Relaxed structures: NiAl2O4

In NiAl2O4, one O atom in 16 was replaced by H, C or Si. All runs used one cell of 28 atoms, in which the atoms and the lattice relaxed.

H substituting for O in NiAl2O4 (I41/amd), 1 in 16, spin-polarized, relaxed in PBEsol:
28
Lattice="0.0748 -3.9716 -4.0121 -0.0016 -4.0359 4.0767 -8.1125 0.0723 0.0761" pbc="T T T"
O -0.845 -3.131 -3.135
O -2.817 -5.053 -2.799
Al -0.947 -4.961 -2.84
O -6.907 -2.858 -1.107
O -2.856 -6.835 -1.013
O -1.041 -5.029 -0.982
Al -4.996 -2.963 -0.988
Al -0.978 -6.889 -0.89
O -4.892 -4.858 -0.857
Al -2.987 -4.935 -0.904
H -1.002 -0.992 -0.922
O -3.099 -3.037 -0.827
Ni -3.99 0.018 0.043
Ni -8.023 -3.765 0.206
O -4.944 -3.064 0.934
O -7.284 -0.905 0.88
Al -5.028 -4.977 1.049
O -3.132 -4.858 0.988
Al -7.037 -6.984 1.089
Al -3.048 -2.97 1.088
O -5.142 -6.884 1.169
O -6.951 -5.085 1.197
O -1.153 -2.885 1.245
Ni -6.143 -2.029 2.043
Ni -1.937 -5.92 2.156
O -5.136 -5.077 2.974
Al -6.983 -5.004 3.091
O -7.309 -3.165 3.197

H substituting for O in NiAl2O4 (I41/amd), 1 in 16, spin-polarized, relaxed in r2SCAN:
28
Lattice="0.083 -3.9607 -4.0386 -0.0356 -4.0051 4.0837 -8.1294 0.0461 0.1186" pbc="T T T"
Ni -3.914 -3.964 -3.949
O -0.833 -3.155 -3.154
Al -0.952 -4.978 -2.85
O -2.82 -5.057 -2.782
Ni -1.765 -1.961 -1.812
O -6.873 -2.862 -1.127
O -2.904 -6.822 -1.016
O -1.06 -5.044 -0.997
Al -4.981 -2.943 -0.998
Al -1.026 -6.895 -0.892
Al -2.998 -4.932 -0.884
O -4.914 -4.831 -0.875
O -3.111 -3.034 -0.809
H -1.115 -0.905 -0.822
Ni -0.024 -3.699 -0.031
O -4.963 -3.033 0.933
O -7.289 -0.959 0.913
Al -5.062 -4.946 1.049
O -3.165 -4.862 0.99
Al -7.082 -6.952 1.097
Al -3.069 -2.99 1.112
O -5.186 -6.841 1.15
O -7.01 -5.044 1.207
O -1.188 -2.904 1.286
Ni -6.143 -2.045 2.125
O -5.174 -5.028 2.972
Al -7.005 -4.991 3.102
O -7.375 -3.181 3.255

H substituting for O in NiAl2O4 (I41/amd), 1 in 16, spin-polarized, relaxed in HSE06:
28
Lattice="0.0649 -3.9788 -4.0155 -0.0138 -4.0449 4.0818 -8.1047 0.0501 0.0783" pbc="T T T"
O -0.841 -3.183 -3.158
Al -0.96 -4.995 -2.852
O -2.824 -5.091 -2.785
Ni -1.86 -1.83 -1.833
O -6.89 -2.881 -1.127
O -2.899 -6.844 -1.019
O -1.05 -5.077 -0.991
Al -4.981 -2.953 -1.001
Al -1.023 -6.938 -0.883
Al -2.999 -4.943 -0.898
O -4.91 -4.842 -0.88
H -0.928 -1.003 -0.851
O -3.117 -3.054 -0.817
Ni -3.981 0.007 0.05
Ni -8.067 -3.8 0.133
O -4.972 -3.063 0.933
O -7.246 -0.948 0.905
Al -5.04 -4.982 1.047
O -3.17 -4.864 0.968
Al -7.063 -7.023 1.084
O -5.165 -6.887 1.143
Al -3.061 -2.997 1.085
O -6.98 -5.107 1.181
O -1.16 -2.92 1.26
Ni -6.118 -2.035 2.115
O -5.165 -5.084 2.965
Al -7.011 -5.049 3.09
O -7.324 -3.218 3.199

C substituting for O in NiAl2O4 (I41/amd), 1 in 16, spin-polarized, relaxed in PBEsol:
28
Lattice="0.0675 -4.1298 -3.8362 0.0424 -4.1642 3.8703 -8.2598 0.1104 0.023" pbc="T T T"
O -0.847 -3.236 -2.976
Al -7.148 -3.073 -2.858
O -2.878 -5.191 -2.799
Al -0.971 -5.048 -2.744
O -2.853 -6.967 -0.969
O -7.049 -2.989 -0.969
O -5.269 -1.185 -0.955
Al -0.953 -7.061 -0.915
O -1.071 -5.189 -0.902
Al -3.02 -5.075 -0.907
O -4.943 -5.04 -0.868
O -3.219 -3.193 -0.874
Al -5.15 -3.127 -0.922
Al -7.139 -1.102 -0.933
Ni -0.06 -4.248 0.669
O -7.439 -0.825 0.869
O -6.924 -5.355 1.027
Al -5.054 -5.19 1.013
O -3.173 -4.969 0.982
O -4.974 -3.243 0.977
Al -3.085 -3.005 0.987
O -1.193 -2.767 0.975
O -5.18 -7.131 1.061
Ni -2 -6.142 1.947
Ni -6.169 -2.033 1.891
C -0.826 -4.956 2.251
O -7.328 -3.184 2.928
Ni -4.055 -4.104 3.801

C substituting for O in NiAl2O4 (I41/amd), 1 in 16, spin-polarized, relaxed in r2SCAN:
28
Lattice="0.0698 -4.1307 -3.8253 0.0358 -4.1682 3.8625 -8.2738 0.106 0.0323" pbc="T T T"
O -0.845 -3.236 -2.972
Al -7.154 -3.071 -2.856
O -2.887 -5.185 -2.774
O -5.232 -2.985 -2.784
Al -0.981 -5.04 -2.725
O -2.849 -6.961 -0.964
O -7.059 -3 -0.958
Al -0.955 -7.071 -0.92
O -1.075 -5.19 -0.89
Al -3.032 -5.082 -0.889
Al -5.158 -3.144 -0.905
O -5.294 -1.205 -0.93
Al -7.168 -1.109 -0.939
O -4.953 -5.055 -0.841
O -3.237 -3.208 -0.85
Ni -0.044 -4.23 0.6
O -7.466 -0.818 0.866
O -6.927 -5.364 1.04
Al -5.066 -5.211 1.029
O -3.182 -4.988 1.003
O -4.977 -3.261 0.998
Al -3.088 -3.002 0.992
O -1.198 -2.749 0.978
Ni -6.191 -2.011 1.86
Ni -1.99 -6.158 1.954
C -0.833 -4.965 2.268
O -7.349 -3.181 2.925
Ni -4.063 -4.104 3.777

Si substituting for O in NiAl2O4 (I41/amd), 1 in 16, spin-polarized, relaxed in PBEsol:
28
Lattice="0.175 -4.1559 -3.9913 0.0079 -4.2588 4.0943 -8.1295 0.1891 0.1705" pbc="T T T"
Al -0.755 -5.151 -2.782
Al -6.91 -2.978 -2.822
O -2.722 -5.135 -2.721
O -5.059 -2.849 -2.702
Ni -1.973 -2.977 -2.044
O -2.718 -6.995 -0.994
Al -0.792 -7.133 -0.919
O -0.907 -5.267 -0.926
O -6.902 -2.827 -0.906
O -5.005 -1.003 -0.939
Al -2.954 -5.13 -0.826
Al -5.043 -3.066 -0.816
Al -6.823 -0.918 -0.797
O -4.824 -5.035 -0.658
O -3.167 -3.165 -0.707
Ni -3.771 -8.094 0.259
Ni 0.003 -4.236 0.537
O -0.666 -7.6 0.861
O -7.25 -0.769 1.012
O -2.968 -4.865 1.101
O -4.908 -3.2 1.087
Al -3.07 -2.867 1.122
O -1.154 -2.795 1.123
Al -4.965 -5.141 1.243
O -6.844 -5.323 1.368
Si -1.52 -5.215 1.985
Ni -6.115 -2.144 2.194
O -7.239 -3.274 3.323

Si substituting for O in NiAl2O4 (I41/amd), 1 in 16, spin-polarized, relaxed in r2SCAN:
28
Lattice="0.2003 -4.131 -3.9701 0.0434 -4.3205 4.1648 -8.0896 0.2475 0.1608" pbc="T T T"
O -0.643 -3.341 -3.193
Al -6.824 -2.903 -2.842
Al -0.7 -5.146 -2.688
O -2.678 -5.126 -2.626
Ni -1.884 -2.945 -1.956
O -2.719 -6.94 -0.897
O -0.832 -5.276 -0.854
O -6.807 -2.77 -0.935
Al -0.762 -7.141 -0.809
Al -2.957 -5.115 -0.766
Al -4.978 -3.077 -0.82
Al -6.734 -0.855 -0.824
O -3.114 -3.149 -0.659
O -4.796 -5.013 -0.633
Ni -3.567 -8.157 0.375
Ni -7.978 -3.939 0.777
O -7.205 -0.732 0.97
O -2.936 -4.856 1.145
O -4.869 -3.176 1.095
Al -3.057 -2.863 1.18
O -1.156 -2.795 1.19
Al -4.905 -5.128 1.263
O -4.917 -7.112 1.431
O -6.745 -5.323 1.437
Ni -6.322 -2.233 2.031
Si -1.542 -5.217 2.077
O -4.89 -5.24 3.201
O -7.171 -3.294 3.416
